Relaxed structures: MnRhCl6

Sheets with different numbers of (001) layers were taken from layered MnRhCl6, stacked as in the bulk. Indices refer to the conventional cell of the ordered crystal (C2). Each sheet stands free in vacuum, and its atoms and in-plane lattice relaxed.

MnRhCl6 (C2), spin-polarized, relaxed in rev-vdW-DF2 (VASP):
{"group": "C2", "cell": {"a": 6.065, "b": 10.223, "c": 6.084, "beta": 109.97}, "sites": [["Cl", "4c", 0.2246, 0.1647, 0.2389], ["Cl", "4c", 0.2402, 0.4904, 0.2446], ["Cl", "4c", 0.2492, 0.3423, 0.7791], ["Mn", "2a", 0, 0.0026, 0], ["Rh", "2a", 0, 0.3342, 0]]}

A sheet of MnRhCl6 (C2), 1 layer, spin-polarized, relaxed in r2SCAN+rVV10 (VASP):
8
Lattice="5.949 -0.0107 0 -2.8611 5.2158 0 0 0 15.797" pbc="T T F"
Cl 4.048 0.105 6.543
Cl 1.156 1.727 6.488
Cl 3.93 3.467 6.629
Mn 5.923 0.005 7.898
Rh 2.999 1.739 7.898
Cl 1.929 0.094 9.168
Cl 4.937 1.602 9.254
Cl 2.126 3.362 9.309

A sheet of MnRhCl6 (C2), 1 layer, spin-polarized, relaxed in rev-vdW-DF2 (VASP):
8
Lattice="5.9454 -0.0035 0 -2.853 5.2161 0 0 0 15.797" pbc="T T F"
Cl 4.053 0.11 6.541
Cl 1.155 1.73 6.483
Cl 3.93 3.48 6.632
Mn 5.919 0.012 7.898
Rh 3.002 1.743 7.898
Cl 1.922 0.095 9.165
Cl 4.939 1.602 9.256
Cl 2.128 3.37 9.314

A sheet of MnRhCl6 (C2), 2 layers, spin-polarized, relaxed in r2SCAN+rVV10 (VASP):
16
Lattice="5.9465 -0.0096 0 -2.8589 5.2141 0 0 0 21.5145" pbc="T T F"
Cl 4.057 0.099 6.528
Cl 1.155 1.718 6.456
Cl 3.933 3.456 6.605
Mn 5.927 0.012 7.878
Rh 2.998 1.736 7.874
Cl 1.922 0.088 9.143
Cl 4.921 1.607 9.25
Cl 2.111 3.361 9.266
Cl -2.766 5.174 12.248
Cl 0.121 3.549 12.265
Cl 2.875 1.694 12.371
Mn 2.002 3.43 13.637
Rh -0.914 5.174 13.641
Cl 3.971 3.519 14.91
Cl 1.03 5.03 14.986
Cl 1.077 1.586 15.058

A sheet of MnRhCl6 (C2), 2 layers, spin-polarized, relaxed in rev-vdW-DF2 (VASP):
16
Lattice="5.9419 -0.0022 0 -2.8502 5.2137 0 0 0 21.5145" pbc="T T F"
Cl 4.06 0.103 6.524
Cl 1.152 1.721 6.451
Cl 3.932 3.467 6.607
Mn 5.923 0.021 7.874
Rh 2.999 1.737 7.873
Cl 1.915 0.088 9.141
Cl 4.922 1.606 9.251
Cl 2.109 3.366 9.268
Cl -2.76 5.177 12.246
Cl 0.133 3.552 12.264
Cl 2.875 1.705 12.374
Mn 2.004 3.434 13.64
Rh -0.903 5.177 13.642
Cl 3.967 3.527 14.907
Cl 1.039 5.029 14.99
Cl 1.076 1.592 15.063
